Computed properties of CuAu2In3 (P3m1)

CuAu2In3 was derived from NiAu2In3 (P3m1; itself made from Au by substitution) by replacing Ni by Cu.

Method
The geometry is from PBEsol (GPAW, 650 eV cutoff) under symmetry constraints.

Computing times, on virtual CPUs of a shared server
Method | k-points | One run
PBEsol (GPAW) | 12×12×3 | 89 s on 4 CPUs
r2SCAN (VASP) | 12×12×3 | not given
One run is the wall time to compute the 6-atom cell from scratch, at fixed geometry with those k-points, plus any analysis of its bands, orbitals and charges, which differs between methods.

A machine-learned potential finds that this structure, once disturbed, distorts and gains at least 62 meV per atom. The density of states is a broadened average over interpolated bands, and can be 20% or more from the value at the Fermi level itself. In a related crystal, the density of states at E_F still moved on a denser k-mesh.

Structure
The crystal is trigonal (P3m1). Its primitive cell in fractional coordinates:
a, b, c = 3.417, 3.417, 12.059 Å; α, β, γ = 90°, 90°, 120°
Cu 0.3333 0.6667 0.5683
In 0.3333 0.6667 0.2637
In 0.3333 0.6667 0.9251
In 0.6667 0.3333 0.7175
Au 0.6667 0.3333 0.0957
Au 0.6667 0.3333 0.4297

Properties
Formation energy (eV/atom): PBEsol gives 0.016
Volume per atom (Å³): PBEsol gives 20.32
Density of states at E_F (states/eV per atom): PBEsol gives 0.37

It has no band gap in PBEsol. The machine-learned potential MACE-MPA-0 has no result, as it relaxes the parent to another structure.